Tetragonal CaPt2GaGe from first principles

This crystal was derived from CaRh2GaGe (I4mm) by replacing Rh by Pt.

How was it computed?
r2SCAN: meta-GGA DFT, gave the structure
HSE06: hybrid DFT, relaxed for itself

Computing times, on virtual CPUs of a shared AMD EPYC server
Method | k-points | One run
r2SCAN | 9×9×9 | 63 s on 1 CPU
r2SCAN+D3(BJ) | 9×9×9 | 2.9 min on 1 CPU
HSE06 | 7×7×7 | 46 s on 4 CPUs
One run is the wall time to compute the 5-atom cell from scratch, at fixed geometry with those k-points, plus any analysis of its bands, orbitals and charges, which differs between methods.

A machine-learned potential finds that this structure, once disturbed, distorts and gains at least 20 meV per atom. The plasma energy is the unscreened one, from the bands' slopes on the Fermi surface, which was sampled on a fine grid of its own, and not on the k-mesh. It is not the plasmon's energy, which is shifted by transitions between bands. Among metals that have been measured, Drude fits to optical data mostly come within 10% of such values for simple and noble metals. They are up to about 40% lower for transition metals and their compounds, and lower still for strongly correlated ones. The mean over directions is a root mean square. Spin-orbit coupling can matter with Pt: in tests on metals with 5d elements, it lowered the plasma energy by 5% typically and 17% at most. The product ρλ of resistivity and mean free path follows from the Fermi surface alone, which was sampled on a fine grid of its own, and not on the k-mesh. It assumes one mean free path λ for all electrons, and gives neither ρ nor λ by itself. The smaller it is, the less resistivity a thin film's or wire's surfaces add. As a guide to real films it is rough: among metals that have been measured, fits to resistivity against thickness match it for some, and are larger for most, at times tenfold. The mean over directions is a harmonic one, and can be far from the value in any one direction: here the values in the basal plane and along c differ by a factor of up to 1.7. Spin-orbit coupling can matter with Pt: in tests on W and Pt, it raised ρλ by 10 to 25%. HSE06 tends to make a metal's bands too wide and its moments too large, so a GGA is often nearer to measurement.

What does the calculation predict?
Formation energy (eV/atom): r2SCAN gives −0.840, HSE06 gives −0.865
Volume per atom (Å³): r2SCAN gives 18.62, HSE06 gives 18.65
Drude plasma energy (mean over directions), in eV: r2SCAN gives 4.87
Resistivity times mean free path, ρλ (mean over directions), in 10⁻¹⁶ Ω m²: r2SCAN gives 12.3

It has no band gap in r2SCAN. It has none in HSE06 either.

What is known of its stability?
At 0 K, PBEsol in a DFT program finds no imaginary vibration at the zone centre, though the machine-learned potential PET-OMat-S finds almost no stiffness against one strain.

Where are the atoms?
Tetragonal, I4mm (No. 107), with a = 4.233 Å, c = 10.396 Å
Ca 2a (0, 0, 0.9994)
Ga 2a (0, 0, 0.6215)
Ge 2a (0, 0, 0.3795)
Pt 4b (0, 1/2, 0.2515)